Relaxed structures: Zr12In2BiSb

In Zr12In2BiSb, every Sb atom was replaced by As, Sn or Pb. Each began in the structure of Zr12In2BiSb, and the atoms and the lattice relaxed within its symmetry.

Zr12In2BiAs (Fm-3), relaxed in PBEsol (VASP):
{"group": "Fm-3", "cell": {"a": 11.105}, "sites": [["As", "4a", 0, 0, 0], ["Bi", "4b", 0, 0, 0.5], ["In", "8c", 0.25, 0.25, 0.25], ["Zr", "48h", 0, 0.1255, 0.2391]]}

Zr12In2SnBi (Fm-3), relaxed in PBEsol (VASP):
{"group": "Fm-3", "cell": {"a": 11.183}, "sites": [["Bi", "4b", 0, 0, 0.5], ["In", "8c", 0.25, 0.25, 0.25], ["Sn", "4a", 0, 0, 0], ["Zr", "48h", 0, 0.1262, 0.2468]]}

Zr12In2BiPb (Fm-3), relaxed in PBEsol (VASP):
{"group": "Fm-3", "cell": {"a": 11.202}, "sites": [["Bi", "4b", 0, 0, 0.5], ["In", "8c", 0.25, 0.25, 0.25], ["Pb", "4a", 0, 0, 0], ["Zr", "48h", 0, 0.1265, 0.2517]]}
